Relaxed structures: PtPdSi

In PtPdSi, one Pd atom in 8 was replaced by Ag or Au. All runs used one cell of 24 atoms, in which the atoms and the lattice relaxed.

Ag substituting for Pd in PtPdSi (F-43m), 1 in 8, relaxed in r2SCAN (VASP):
{"group": "F-43m", "cell": {"a": 11.423}, "sites": [["Ag", "4c", 0.25, 0.25, 0.25], ["Pd", "4d", 0.25, 0.25, 0.75], ["Pd", "24f", 0, 0, 0.2492], ["Pt", "4a", 0, 0, 0], ["Pt", "4b", 0, 0, 0.5], ["Pt", "24g", 0.0002, 0.25, 0.25], ["Si", "16e", 0.1221, 0.1221, 0.3779], ["Si", "16e", 0.1252, 0.1252, 0.8748]]}

Au substituting for Pd in PtPdSi (F-43m), 1 in 8, relaxed in r2SCAN (VASP):
{"group": "F-43m", "cell": {"a": 11.424}, "sites": [["Au", "4d", 0.25, 0.25, 0.75], ["Pd", "4c", 0.25, 0.25, 0.25], ["Pd", "24f", 0, 0, 0.2495], ["Pt", "4a", 0, 0, 0], ["Pt", "4b", 0, 0, 0.5], ["Pt", "24g", 0.0002, 0.25, 0.25], ["Si", "16e", 0.1225, 0.1225, 0.6225], ["Si", "16e", 0.125, 0.125, 0.125]]}

Au substituting for Pd in PtPdSi (F-43m), 1 in 8, relaxed in PBE (VASP):
{"group": "F-43m", "cell": {"a": 11.502}, "sites": [["Au", "4c", 0.25, 0.25, 0.25], ["Pd", "4d", 0.25, 0.25, 0.75], ["Pd", "24f", 0, 0, 0.2495], ["Pt", "4a", 0, 0, 0], ["Pt", "4b", 0, 0, 0.5], ["Pt", "24g", 0.0002, 0.25, 0.75], ["Si", "16e", 0.1224, 0.1224, 0.3776], ["Si", "16e", 0.125, 0.125, 0.875]]}
